Crystal record: LiYbAu2P2 (P-3m1)

LiYbAu2P2 was modelled from LiYbCu2P2 (P-3m1) by replacing Cu by Au.

Method
We optimised the atoms and lattice with plane-wave r2SCAN in our DFT code, keeping the symmetry. For comparison we relaxed it with the hybrid HSE06 (our DFT code) and PBEsol (our DFT code).

Computing times, on virtual CPUs of a shared Intel Xeon server
Method | k-points | One run
r2SCAN (our DFT code) | 11×11×6 | 3.1 min on 1 CPU
PBEsol (our DFT code) | 11×11×6 | 79 s on 1 CPU
r2SCAN+rVV10 (our DFT code) | 11×11×6 | 1.8 min on 1 CPU
HSE06 (our DFT code) | 9×9×5 | 3.6 min on 8 CPUs
One run is the wall time to compute the 6-atom cell from scratch, at fixed geometry with those k-points, plus any analysis of its bands, orbitals and charges, which differs between methods.

The formation energy's elemental references include orthorhombic P. HSE06 tends to make a metal's bands too wide and its moments too large, so a GGA is often nearer to measurement. The density of states is a broadened average over interpolated bands, and can be 20% or more from the value at the Fermi level itself.

Structure
data_LiYbAu2P2
_symmetry_space_group_name_H-M 'P-3m1'
_symmetry_Int_Tables_number 164
_cell_length_a 4.155
_cell_length_b 4.155
_cell_length_c 7.435
_cell_angle_alpha 90
_cell_angle_beta 90
_cell_angle_gamma 120
loop_
_atom_site_label
_atom_site_fract_x
_atom_site_fract_y
_atom_site_fract_z
Li1 0 0 0
P1 0.6667 0.3333 0.2562
Au1 0.3333 0.6667 0.2211
Yb1 0 0 0.5

Properties
Property | Method and value
Formation energy (eV/atom) | r2SCAN gives −0.753, HSE06 gives −0.644, PBEsol gives −0.696
Volume per atom (Å³) | r2SCAN gives 18.53, HSE06 gives 18.99, PBEsol gives 17.26
Bulk modulus (GPa) | r2SCAN gives 62, PBEsol gives 61
Density of states at E_F (states/eV per atom) | r2SCAN gives 1.74, HSE06 gives 0.31, PBEsol gives 1.16
Shear modulus (GPa) | r2SCAN gives 22, PBEsol gives 23
Debye temperature from elasticity (K) | r2SCAN gives 191, PBEsol gives 195

It has no band gap in r2SCAN. It has none in HSE06 either. In VASP, PBEsol gives a density of states at E_F of 0.08 states/eV per atom (while in our DFT code it gives 1.16 states/eV per atom).

Stability
At 0 K, PBEsol finds no imaginary vibration at the zone centre.